Relaxed structures: MgPtPdGe

In MgPtPdGe, every Ge atom was replaced by Si, Ga or Sn. Each began in the structure of MgPtPdGe, and the atoms and the lattice relaxed within its symmetry.

MgPtPdGe (Pmmm), relaxed in PBEsol (our DFT code):
{"group": "Pmmm", "cell": {"a": 3.448, "b": 4.14, "c": 4.213}, "sites": [["Ge", "1g", 0, 0.5, 0.5], ["Mg", "1a", 0, 0, 0], ["Pd", "1f", 0.5, 0.5, 0], ["Pt", "1d", 0.5, 0, 0.5]]}

MgPtPdGe (Pmmm), relaxed in LDA (VASP):
{"group": "Pmmm", "cell": {"a": 3.436, "b": 4.105, "c": 4.168}, "sites": [["Ge", "1g", 0, 0.5, 0.5], ["Mg", "1a", 0, 0, 0], ["Pd", "1f", 0.5, 0.5, 0], ["Pt", "1d", 0.5, 0, 0.5]]}

MgPtPdGe (Pmmm), relaxed in SCAN (VASP):
{"group": "Pmmm", "cell": {"a": 3.504, "b": 4.052, "c": 4.179}, "sites": [["Ge", "1g", 0, 0.5, 0.5], ["Mg", "1a", 0, 0, 0], ["Pd", "1f", 0.5, 0.5, 0], ["Pt", "1d", 0.5, 0, 0.5]]}

MgPtPdGe (Pmmm), relaxed in mBEEF (VASP):
{"group": "Pmmm", "cell": {"a": 3.456, "b": 4.115, "c": 4.191}, "sites": [["Ge", "1g", 0, 0.5, 0.5], ["Mg", "1a", 0, 0, 0], ["Pd", "1f", 0.5, 0.5, 0], ["Pt", "1d", 0.5, 0, 0.5]]}

MgPtPdSi (Pmmm), unstable to distortion according to a learned potential, relaxed in PBEsol (our DFT code):
{"group": "Pmmm", "cell": {"a": 3.327, "b": 4.09, "c": 4.211}, "sites": [["Mg", "1a", 0, 0, 0], ["Pd", "1f", 0.5, 0.5, 0], ["Pt", "1d", 0.5, 0, 0.5], ["Si", "1g", 0, 0.5, 0.5]]}

MgPtPdSi (Pmmm), unstable to distortion according to a learned potential, relaxed in SCAN (VASP):
{"group": "Pmmm", "cell": {"a": 3.322, "b": 4.037, "c": 4.199}, "sites": [["Mg", "1a", 0, 0, 0], ["Pd", "1f", 0.5, 0.5, 0], ["Pt", "1d", 0.5, 0, 0.5], ["Si", "1g", 0, 0.5, 0.5]]}

MgPtPdSi (Pmmm), unstable to distortion according to a learned potential, relaxed in mBEEF (VASP):
{"group": "Pmmm", "cell": {"a": 3.287, "b": 4.074, "c": 4.206}, "sites": [["Mg", "1a", 0, 0, 0], ["Pd", "1f", 0.5, 0.5, 0], ["Pt", "1d", 0.5, 0, 0.5], ["Si", "1g", 0, 0.5, 0.5]]}

MgPtPdGa (Pmmm), relaxed in PBEsol (our DFT code):
{"group": "Pmmm", "cell": {"a": 3.568, "b": 4.028, "c": 4.107}, "sites": [["Ga", "1g", 0, 0.5, 0.5], ["Mg", "1a", 0, 0, 0], ["Pd", "1f", 0.5, 0.5, 0], ["Pt", "1d", 0.5, 0, 0.5]]}

MgPtPdGa (Pmmm), relaxed in SCAN (VASP):
{"group": "Pmmm", "cell": {"a": 3.582, "b": 3.974, "c": 4.08}, "sites": [["Ga", "1g", 0, 0.5, 0.5], ["Mg", "1a", 0, 0, 0], ["Pd", "1f", 0.5, 0.5, 0], ["Pt", "1d", 0.5, 0, 0.5]]}

MgPtPdGa (Pmmm), relaxed in mBEEF (VASP):
{"group": "Pmmm", "cell": {"a": 3.59, "b": 3.983, "c": 4.07}, "sites": [["Ga", "1g", 0, 0.5, 0.5], ["Mg", "1a", 0, 0, 0], ["Pd", "1f", 0.5, 0.5, 0], ["Pt", "1d", 0.5, 0, 0.5]]}

MgPtPdSn (Pmmm), relaxed in PBEsol (our DFT code):
{"group": "Pmmm", "cell": {"a": 3.478, "b": 4.364, "c": 4.374}, "sites": [["Mg", "1a", 0, 0, 0], ["Pd", "1f", 0.5, 0.5, 0], ["Pt", "1d", 0.5, 0, 0.5], ["Sn", "1g", 0, 0.5, 0.5]]}

MgPtPdSn (Pmmm), relaxed in LDA (VASP):
{"group": "Pmmm", "cell": {"a": 3.48, "b": 4.315, "c": 4.317}, "sites": [["Mg", "1a", 0, 0, 0], ["Pd", "1d", 0.5, 0, 0.5], ["Pt", "1f", 0.5, 0.5, 0], ["Sn", "1g", 0, 0.5, 0.5]]}

MgPtPdSn (Pmmm), relaxed in SCAN (VASP):
{"group": "Pmmm", "cell": {"a": 3.531, "b": 4.284, "c": 4.329}, "sites": [["Mg", "1a", 0, 0, 0], ["Pd", "1f", 0.5, 0.5, 0], ["Pt", "1d", 0.5, 0, 0.5], ["Sn", "1g", 0, 0.5, 0.5]]}

MgPtPdSn (Pmmm), relaxed in mBEEF (VASP):
{"group": "Pmmm", "cell": {"a": 3.464, "b": 4.338, "c": 4.363}, "sites": [["Mg", "1a", 0, 0, 0], ["Pd", "1f", 0.5, 0.5, 0], ["Pt", "1d", 0.5, 0, 0.5], ["Sn", "1g", 0, 0.5, 0.5]]}

MgPtPdSi (Pmmm), held on the lattice of MgPtPdGe, relaxed in r2SCAN (our DFT code):
{"group": "Pmmm", "cell": {"a": 3.473, "b": 4.143, "c": 4.232}, "sites": [["Mg", "1a", 0, 0, 0], ["Pd", "1f", 0.5, 0.5, 0], ["Pt", "1d", 0.5, 0, 0.5], ["Si", "1g", 0, 0.5, 0.5]]}

MgPtPdSi (Pmmm), held on the lattice of MgPtPdGe, relaxed in PBEsol (our DFT code):
{"group": "Pmmm", "cell": {"a": 3.448, "b": 4.14, "c": 4.213}, "sites": [["Mg", "1a", 0, 0, 0], ["Pd", "1f", 0.5, 0.5, 0], ["Pt", "1d", 0.5, 0, 0.5], ["Si", "1g", 0, 0.5, 0.5]]}

MgPtPdSi (Pmmm), held on the lattice of MgPtPdGe, relaxed in SCAN (VASP):
{"group": "Pmmm", "cell": {"a": 3.503, "b": 4.052, "c": 4.179}, "sites": [["Mg", "1a", 0, 0, 0], ["Pd", "1f", 0.5, 0.5, 0], ["Pt", "1d", 0.5, 0, 0.5], ["Si", "1g", 0, 0.5, 0.5]]}

MgPtPdSi (Pmmm), held on the lattice of MgPtPdGe, relaxed in mBEEF (VASP):
{"group": "Pmmm", "cell": {"a": 3.456, "b": 4.115, "c": 4.192}, "sites": [["Mg", "1a", 0, 0, 0], ["Pd", "1f", 0.5, 0.5, 0], ["Pt", "1d", 0.5, 0, 0.5], ["Si", "1g", 0, 0.5, 0.5]]}
